Relaxed structures: UPb3

One point defect at a time was put into UPb3: U vacancy; Pb-on-U antisite. The perfect cell has 32 atoms. In each cell the atoms and the lattice relaxed.

A neutral U vacancy in UPb3 (Pm-3m), 32-atom cell, spin-polarized, not the ground state, relaxed in PBEsol (VASP):
{"group": "Pm-3m", "cell": {"a": 9.459}, "sites": [["Pb", "12i", 0, 0.2454, 0.2454], ["Pb", "12j", 0.2494, 0.2494, 0.5], ["U", "1b", 0.5, 0.5, 0.5], ["U", "3c", 0, 0.5, 0.5], ["U", "3d", 0, 0, 0.5]]}

A neutral U vacancy in UPb3 (Pm-3m), 32-atom cell, spin-polarized, not the ground state, relaxed in r2SCAN (our DFT code):
{"group": "Pm-3m", "cell": {"a": 9.72}, "sites": [["Pb", "12i", 0, 0.2418, 0.2418], ["Pb", "12j", 0.2501, 0.2501, 0.5], ["U", "1b", 0.5, 0.5, 0.5], ["U", "3c", 0, 0.5, 0.5], ["U", "3d", 0, 0, 0.5]]}

A neutral Pb-on-U antisite in UPb3 (Pm-3m), 32-atom cell, spin-polarized, not the ground state, relaxed in PBEsol (VASP):
{"group": "Pm-3m", "cell": {"a": 9.522}, "sites": [["Pb", "1a", 0, 0, 0], ["Pb", "12i", 0, 0.2512, 0.2512], ["Pb", "12j", 0.2506, 0.2506, 0.5], ["U", "1b", 0.5, 0.5, 0.5], ["U", "3c", 0, 0.5, 0.5], ["U", "3d", 0, 0, 0.5]]}
